Crystal record: PdTa2S2Se4 (Cm)

The starting structure is that of Ta2PdSe6 (C2/m), with 1/3 of the Se replaced by S in one ordered arrangement.

How was it computed?
PBE+D3(BJ): plane-wave DFT (VASP), gave the structure

Computing times, on virtual CPUs of a shared server
Method | k-points | One run
PBE+D3(BJ) (VASP) | 10×10×10 | 3 min on 8 CPUs
r2SCAN+rVV10 (VASP) | 10×10×10 | 8.3 min on 16 CPUs
One run is the wall time to compute the 9-atom cell from scratch, at fixed geometry with those k-points, plus any analysis of its bands, orbitals and charges, which differs between methods.

The density of states is a broadened average over interpolated bands, and can be 20% or more from the value at the Fermi level itself. The formation energy's elemental references include the S8 molecule. The k-mesh alone can make changes of about 3% in the density of states, so its trend here is hardly resolved.

Where are the atoms?
The crystal is monoclinic, Cm (No. 8), with a = 12.116 Å, b = 3.311 Å, c = 10.091 Å, β = 114.9°. Its sites are S 2a (0.7818, 0, 0.8718), 2a (0.6689, 0, 0.5446); Se 2a (0.2169, 0, 0.1188), 2a (0.3487, 0, 0.4584), 2a (0.9964, 0, 0.7568), 2a (0.9994, 0, 0.2475); Pd 2a (0.9942, 0, 0.9993); Ta 2a (0.3163, 0, 0.7106), 2a (0.6775, 0, 0.2922).

What does the calculation predict?
Property | PBE+D3(BJ)
Formation energy (eV/atom) | −0.767
Volume per atom (Å³) | 20.41
Density of states at E_F (states/eV per atom) | 0.15

It has no band gap in PBE+D3(BJ).